Crystal record: In2Sn2IBr5 (Cm)

In2Sn2IBr5 was modelled from InSnI3 (C2/m) by replacing 83.3% of the I by Br in an ordered pattern.

Method
Structure relaxed by HSE06 in our DFT code. Relaxed separately: r2SCAN (our DFT code), r2SCAN+SOC (our DFT code) and the machine-learned potential PET-MAD-S 1.6.

Computing times, on virtual CPUs of a shared AMD EPYC server
Method | k-points | One run
HSE06 (our DFT code) | 5×5×2 | 68 s on 4 CPUs
r2SCAN (our DFT code) | 6×6×2 | 1.8 min on 1 CPU
r2SCAN+SOC (our DFT code) | 6×6×2 | 1.8 min on 2 CPUs
PET-MAD-S 1.6 | n/a | under 1 s on 1 CPU
One run is the wall time to compute the 10-atom cell from scratch, at fixed geometry with those k-points, plus any analysis of its bands, orbitals and charges, which differs between methods. Semilocal runs correct the energies, forces and stresses of HSE06 (our DFT code) for a coarse k-mesh, and a single run's time leaves them out.

The formation energy's elemental references include the Br2 molecule and the I2 molecule. The HSE06 k-mesh is coarse, which can put its gap about 0.05 eV off.

Properties
Property | HSE06 | r2SCAN | r2SCAN+SOC | PET-MAD-S 1.6
Band gap (eV) | 2.40 | 1.76 | 1.67 | n/a
Formation energy (eV/atom) | −0.775 | −0.853 | −0.843 | −0.856
Volume per atom (Å³) | 39.34 | 37.45 | 37.42 | 37.40
Bulk modulus (GPa) | n/a | n/a | n/a | 10
Harmonic-mean electron mass (m_e) | n/a | 0.467 | n/a | n/a
Harmonic-mean hole mass (m_e) | n/a | 0.71 | n/a | n/a

In HSE06 the gap is direct. Local-orbital LDA in the program SIESTA has no result, as its relaxation didn't settle in 14 steps.

Stability
At 0 K, HSE06 finds it unstable, with imaginary vibration at the zone centre (down to 31i cm⁻¹).

Structure
The crystal is monoclinic, Cm (No. 8), with a = 14.594 Å, b = 4.445 Å, c = 12.843 Å, β = 109.2°. Its sites are In 2a (0.9623, 0, 0.6290), 2a (0.0352, 0, 0.3599); Sn 2a (0.7605, 0, 0.8227), 2a (0.2460, 0, 0.1784); Br 2a (0.8634, 0, 0.1303), 2a (0.6320, 0, 0.6159), 2a (0.3717, 0, 0.3897), 2a (0.6306, 0, 0.2407), 2a (0.3668, 0, 0.7496); I 2a (0.1314, 0, 0.8840).